HfTiCu3 (P4mm)

This crystal was modelled from Ti2Cu3 (P4/nmm) by making a 1 + 1 superlattice of Ti and Hf (100) planes.

PBEsol: plane-wave DFT (GPAW), gave the structure
SevenNet-0: machine-learned potential, relaxed for itself
r2SCAN: meta-GGA DFT (VASP), at the PBEsol geometry

Computing times, on virtual CPUs of a shared Intel Xeon server
Method | k-points | One run
PBEsol (GPAW) | 10×10×2 | 7.4 min on 8 CPUs
r2SCAN (VASP) | 10×10×2 | not given
SevenNet-0 | n/a | under 1 s on 1 CPU
One run is the wall time to compute the 10-atom cell from scratch, at fixed geometry with those k-points, plus any analysis of its bands, orbitals and charges, which differs between methods.

The density of states is a broadened average over interpolated bands, and can be 20% or more from the value at the Fermi level itself. The spins were started parallel, and another order may lie lower.

The crystal is tetragonal (P4mm). Its primitive cell in POSCAR format:
HfTiCu3
1.0
-3.1798 0 0
0 0 -3.1798
0 -14.2369 0
Hf Ti Cu
2 2 6
Direct
0 0.5 0.0625
0 0.5 0.6436
0.5 0 0.9347
0.5 0 0.3538
0 0.5 0.2601
0.5 0 0.7504
0 0.5 0.45
0.5 0 0.5349
0 0.5 0.8371
0.5 0 0.1731

Property | Method and value
Formation energy (eV/atom) | PBEsol gives −0.137, SevenNet-0 gives −0.136
Spin moment per atom (μB) | PBEsol gives 0.03, r2SCAN gives 0.06
Volume per atom (Å³) | PBEsol gives 14.40, SevenNet-0 gives 14.90
Bulk modulus (GPa) | SevenNet-0 gives 136
Density of states within 0.4 eV of E_F (states/eV per atom) | PBEsol gives 0.51, r2SCAN gives 0.41

It has no band gap in PBEsol, and the states at the Fermi level are mainly Ti d and Hf d.

At 0 K, SevenNet-0 finds a vibration that is very soft or unstable.